Relaxed structures: ScAlO3

Films of ScAlO3 were cut with (001) or (100) faces. Each has the bulk's composition, and bare surfaces. Indices refer to the conventional cell of the ordered crystal (C2/m). The in-plane lattice was held at the bulk's, and all atoms relaxed.

The (100) surface of ScAlO3 (C2/m), 10.6 Å film, relaxed in PBE (VASP):
20
Lattice="6.6356 0 0 0 3.0228 0 0 0 23.4826" pbc="T T F"
O 1.032 1.511 6.486
Sc 1.473 0 7.509
O 3.719 0 7.889
Al 4.792 1.511 8.23
O 6.142 0 8.614
O 1.92 1.511 9.564
O 4.395 1.511 10.022
Al 3.16 0 10.059
Sc 6.594 1.511 10.341
O 0.013 0 11.619
O 2.919 0 11.863
Sc 2.974 1.511 13.141
Al 6.408 0 13.423
O 5.174 1.511 13.46
O 1.013 1.511 13.918
O 3.426 0 14.869
Al 4.776 1.511 15.253
O 5.849 0 15.594
Sc 1.459 0 15.974
O 1.901 1.511 16.997
